Relaxed structures: Sn2S3Se

In Sn2S3Se, one Se atom in 4 was replaced by Br or Bi. All runs used one cell of 24 atoms, in which the atoms and the lattice relaxed.

Sn2S3Se (R-3m), relaxed in PBEsol:
{"group": "R-3m", "cell": {"a": 7.475, "c": 17.848}, "sites": [["S", "18h", 0.0108, 0.5054, 0.2512], ["Se", "6c", 0, 0, 0.2427], ["Sn", "3b", 0, 0, 0.5], ["Sn", "9e", 0, 0.5, 0]]}

Sn2S3Se (R-3m), relaxed in r2SCAN+D3(BJ):
{"group": "R-3m", "cell": {"a": 7.466, "c": 17.893}, "sites": [["S", "18h", 0.0114, 0.5057, 0.2514], ["Se", "6c", 0, 0, 0.2435], ["Sn", "3b", 0, 0, 0.5], ["Sn", "9e", 0, 0.5, 0]]}

Br substituting for Se in Sn2S3Se (R-3m), 1 in 4, relaxed in PBEsol:
{"group": "R3m", "cell": {"a": 7.502, "c": 35.533}, "sites": [["Br", "3a", 0, 0, 0.8815], ["S", "9b", 0.0093, 0.5047, 0.3751], ["S", "9b", 0.0106, 0.5053, 0.8743], ["S", "9b", 0.1716, 0.3431, 0.959], ["S", "9b", 0.1723, 0.3446, 0.4599], ["Se", "3a", 0, 0, 0.1172], ["Se", "3a", 0, 0, 0.3795], ["Se", "3a", 0, 0, 0.6214], ["Sn", "3a", 0, 0, 0.2509], ["Sn", "3a", 0, 0, 0.7495], ["Sn", "9b", 0.0004, 0.5002, 0.0003], ["Sn", "9b", 0.1736, 0.3473, 0.8314]]}

Br substituting for Se in Sn2S3Se (R-3m), 1 in 4, relaxed in r2SCAN+D3(BJ):
{"group": "R3m", "cell": {"a": 7.495, "c": 35.654}, "sites": [["Br", "3a", 0, 0, 0.1186], ["S", "9b", 0.0107, 0.5053, 0.3742], ["S", "9b", 0.0121, 0.506, 0.8732], ["S", "9b", 0.1719, 0.3438, 0.9585], ["S", "9b", 0.1723, 0.3445, 0.4592], ["Se", "3a", 0, 0, 0.3783], ["Se", "3a", 0, 0, 0.621], ["Se", "3a", 0, 0, 0.8821], ["Sn", "3a", 0, 0, 0.2505], ["Sn", "3a", 0, 0, 0.7491], ["Sn", "9b", 0.0135, 0.5067, 0.5019], ["Sn", "9b", 0.1668, 0.3336, 0.3331]]}

Bi substituting for Se in Sn2S3Se (R-3m), 1 in 4, spin-polarized, relaxed in PBEsol:
{"group": "R3m", "cell": {"a": 7.46, "c": 35.889}, "sites": [["Bi", "3a", 0, 0, 0.8951], ["S", "9b", 0.0037, 0.5019, 0.8749], ["S", "9b", 0.0086, 0.5043, 0.3741], ["S", "9b", 0.1698, 0.3397, 0.4567], ["S", "9b", 0.1731, 0.3461, 0.9575], ["Se", "3a", 0, 0, 0.1225], ["Se", "3a", 0, 0, 0.3778], ["Se", "3a", 0, 0, 0.6209], ["Sn", "3a", 0, 0, 0.2475], ["Sn", "3a", 0, 0, 0.7496], ["Sn", "9b", 0.0053, 0.5026, 0.4991], ["Sn", "9b", 0.1683, 0.3367, 0.3332]]}

Bi substituting for Se in Sn2S3Se (R-3m), 1 in 4, spin-polarized, relaxed in r2SCAN+D3(BJ):
{"group": "R3m", "cell": {"a": 7.489, "c": 36.024}, "sites": [["Bi", "3a", 0, 0, 0.1089], ["S", "9b", 0.009, 0.5045, 0.8765], ["S", "9b", 0.0157, 0.5079, 0.3747], ["S", "9b", 0.1706, 0.3412, 0.4587], ["S", "9b", 0.1724, 0.3448, 0.9596], ["Se", "3a", 0, 0, 0.3781], ["Se", "3a", 0, 0, 0.6225], ["Se", "3a", 0, 0, 0.8771], ["Sn", "3a", 0, 0, 0.2503], ["Sn", "3a", 0, 0, 0.752], ["Sn", "9b", 0.0017, 0.5009, 0], ["Sn", "9b", 0.1689, 0.3377, 0.8343]]}
